Crystal record: BaSrMgS2I2 (Cmcm)

This crystal was derived from Ba2MgS2I2 (I4/mmm) by replacing 50% of the Ba by Sr in an ordered pattern, then rearranging the Sr and Ba atoms into a pattern of space group Cmcm.

How was it computed?
Structure relaxed by HSE06 in the program VASP. Relaxed separately: r2SCAN (VASP) and the machine-learned potential PET-OMat-S.

Computing times, on virtual CPUs of a shared Intel Xeon server
Method | k-points | One run
HSE06 (VASP) | 2×2×2 | 5.7 min on 8 CPUs
r2SCAN (VASP) | 4×4×4 | 4.4 min on 4 CPUs
MVS (VASP) | 4×4×4 | 7.8 min on 2 CPUs
PET-OMat-S | n/a | under 1 s on 1 CPU
One run is the wall time to compute the 14-atom cell from scratch, at fixed geometry with those k-points, plus any analysis of its bands, orbitals and charges, which differs between methods. Semilocal runs correct the energies, forces and stresses of HSE06 (VASP) for a coarse k-mesh, and a single run's time leaves them out.

Spin-orbit coupling is left out of the properties listed below, though the crystal holds I. The formation energy's elemental references include the I2 molecule and the S8 molecule. The HSE06 k-mesh is coarse, which can put its gap about 0.05 eV off.

Where are the atoms?
The crystal is orthorhombic, Cmcm (No. 63), with a = 7.006 Å, b = 17.587 Å, c = 7.012 Å. Its sites are Mg 4c (0, 0.2493, 3/4); S 8d (1/4, 1/4, 0); I 4c (0, 0.0662, 3/4), 4c (0, 0.5708, 1/4); Sr 4c (0, 0.1475, 1/4); Ba 4c (0, 0.3655, 1/4). Mg has 2 I at 3.16 to 3.22 and 4 S at 2.48 Å.

What does the calculation predict?
Property | Method and value
Band gap (eV) | HSE06 gives 3.22, r2SCAN gives 2.77
Formation energy (eV/atom) | HSE06 gives −1.942, r2SCAN gives −2.085, PET-OMat-S gives −1.792
Volume per atom (Å³) | HSE06 gives 30.86, r2SCAN gives 30.98, PET-OMat-S gives 31.51
Bulk modulus (GPa) | PET-OMat-S gives 29
Harmonic-mean electron mass (m_e) | r2SCAN gives 0.452
Harmonic-mean hole mass (m_e) | r2SCAN gives 0.81

In HSE06 the gap is direct in this ordered cell; the valence edge is mainly S p. The hybrid DD-RSH-CAM in the program VASP has no result, as it needs a permittivity, and no sound one was reached.

What is known of its stability?
At 0 K, PET-OMat-S finds a vibration that is very soft or unstable.